KRbAl2Si2 (P4mm)

KRbAl2Si2 was derived from KNaAl2Si2 (P4mm) by replacing Na by Rb.

How was it computed?
Structure relaxed by r2SCAN in the program VASP. Relaxed separately: PBEsol (Quantum ESPRESSO) and LDA (GPAW).

Computing times, on virtual CPUs of a shared Intel Xeon server
Method | k-points | One run
r2SCAN (VASP) | 9×9×5 | not given
r2SCAN (GPAW) | 9×9×5 | 2 min on 4 CPUs
PBEsol (Quantum ESPRESSO) | 9×9×5 | not given
LDA (GPAW) | 9×9×5 | 82 s on 2 CPUs
TASK (GPAW) | 9×9×5 | 2.9 min on 2 CPUs
r2SCAN+rVV10 (VASP) | 9×9×5 | not given
HSE12 (VASP) | 5×5×3 | not given
HSE06 (VASP) | 8×8×6 | not given
One run is the wall time to compute the 6-atom cell from scratch, at fixed geometry with those k-points, plus any analysis of its bands, orbitals and charges, which differs between methods. HSE06 (VASP) takes its exact exchange from every second k-point along each axis.

Where are the atoms?
Tetragonal, P4mm (No. 99), with a = 4.261 Å, c = 8.649 Å
Rb 1b (1/2, 1/2, 0.282)
Al 2c (0, 1/2, 0.639)
Si 1a (0, 0, 0.471), 1b (1/2, 1/2, 0.809)
K 1a (0, 0, 0.969)

What does the calculation predict?
Property | Method and value
Formation energy (eV/atom) | r2SCAN gives −0.134, PBEsol gives −0.096, LDA gives −0.135
Volume per atom (Å³) | r2SCAN gives 26.17, PBEsol gives 25.46, LDA gives 24.33

It has no band gap in r2SCAN. It has none in HSE06 either. The machine-learned potential SevenNet-0 has no result, as it relaxes the crystal to another structure.